Computed properties of Mg6In8Ga (R-3)

The starting structure is a calculated one from the Alexandria database (agm006037598).

How was it computed?
Our DFT code relaxed the cell in r2SCAN, with our DFT code's soft PAW datasets, plane waves to 500 eV, Gaussian smearing of 0.1 eV. A copy was also relaxed with PBEsol (our DFT code) and the machine-learned potential PET-MAD-S 1.6.

Computing times, on virtual CPUs of a shared AMD EPYC server
Method | k-points | One run
r2SCAN (our DFT code) | 5×5×5 | 85 s on 1 CPU
r2SCAN (VASP) | 5×5×5 | not given
PBEsol (our DFT code) | 5×5×5 | 46 s on 1 CPU
OFR2 (VASP) | 5×5×5 | not given
r2SCAN (our DFT code, second run) | 5×5×5 | 42 s on 1 CPU
HSE06 (our DFT code) | 5×5×5 | 46 s on 12 CPUs
HSE12 (our DFT code) | 5×5×5 | 55 s on 12 CPUs
PET-MAD-S 1.6 | n/a | under 1 s on 1 CPU
One run is the wall time to compute the 15-atom cell from scratch, at fixed geometry with those k-points, plus any analysis of its bands, orbitals and charges, which differs between methods.

The density of states is a broadened average over interpolated bands, and can be 20% or more from the value at the Fermi level itself.

Where are the atoms?
Trigonal, R-3 (No. 148, hexagonal axes), with a = 8.313 Å, c = 18.044 Å
Mg 18f (0.3950, 0.0780, 0.0394)
Ga 3a (0, 0, 0)
In 6c (0, 0, 0.4121), 18f (0.2349, 0.2670, 0.1276)

What does the calculation predict?
Property | Method and value
Formation energy (eV/atom) | r2SCAN gives −0.032, PBEsol gives −0.034, PET-MAD-S 1.6 gives −0.047
Volume per atom (Å³) | r2SCAN gives 24.00, PBEsol gives 23.52, PET-MAD-S 1.6 gives 23.47
Bulk modulus (GPa) | PBEsol gives 43, PET-MAD-S 1.6 gives 41
Density of states within 0.4 eV of E_F (states/eV per atom) | r2SCAN gives 0.38, PBEsol gives 0.41
Shear modulus (GPa) | PBEsol gives 10, PET-MAD-S 1.6 gives 9
Debye temperature from elasticity (K) | PBEsol gives 159, PET-MAD-S 1.6 gives 153
Highest phonon at Γ (cm⁻¹) | PBEsol gives 245, PET-MAD-S 1.6 gives 260

It has no band gap in r2SCAN. It has none in HSE06 or HSE12 either.

What is known of its stability?
At 0 K, PBEsol finds no imaginary vibration at the zone centre.